Relaxed structures: MnTiO3

In MnTiO3, every Mn atom was replaced by Mg or Cd. Each began in the structure of MnTiO3, and the atoms and the lattice relaxed within its symmetry.

MnTiO3 (R-3), spin-polarized, relaxed in LAK (VASP):
{"group": "R-3", "cell": {"a": 5.172, "c": 14.341}, "sites": [["Mn", "6c", 0, 0, 0.3588], ["O", "18f", 0.0158, 0.3753, 0.4223], ["Ti", "6c", 0, 0, 0.1478]]}

MgTiO3 (R-3), relaxed in LAK (VASP):
{"group": "R-3", "cell": {"a": 5.085, "c": 13.92}, "sites": [["Mg", "6c", 0, 0, 0.3545], ["O", "18f", 0.0181, 0.7042, 0.7529], ["Ti", "6c", 0, 0, 0.1441]]}

CdTiO3 (R-3), relaxed in PBE (GPAW):
{"group": "R-3", "cell": {"a": 5.295, "c": 15.041}, "sites": [["Cd", "6c", 0, 0, 0.3635], ["O", "18f", 0.0108, 0.6221, 0.4262], ["Ti", "6c", 0, 0, 0.1494]]}

CdTiO3 (R-3), relaxed in LAK (VASP):
{"group": "R-3", "cell": {"a": 5.307, "c": 15.105}, "sites": [["Cd", "6c", 0, 0, 0.364], ["O", "18f", 0.0116, 0.3908, 0.4266], ["Ti", "6c", 0, 0, 0.1516]]}

MgTiO3 (R-3), held on the lattice of MnTiO3, relaxed in PBE (GPAW):
{"group": "R-3", "cell": {"a": 5.148, "c": 14.354}, "sites": [["Mg", "6c", 0, 0, 0.3545], ["O", "18f", 0.0153, 0.3723, 0.4206], ["Ti", "6c", 0, 0, 0.1436]]}

MgTiO3 (R-3), held on the lattice of MnTiO3, relaxed in LAK (VASP):
{"group": "R-3", "cell": {"a": 5.172, "c": 14.347}, "sites": [["Mg", "6c", 0, 0, 0.3548], ["O", "18f", 0.0169, 0.6444, 0.4207], ["Ti", "6c", 0, 0, 0.1449]]}
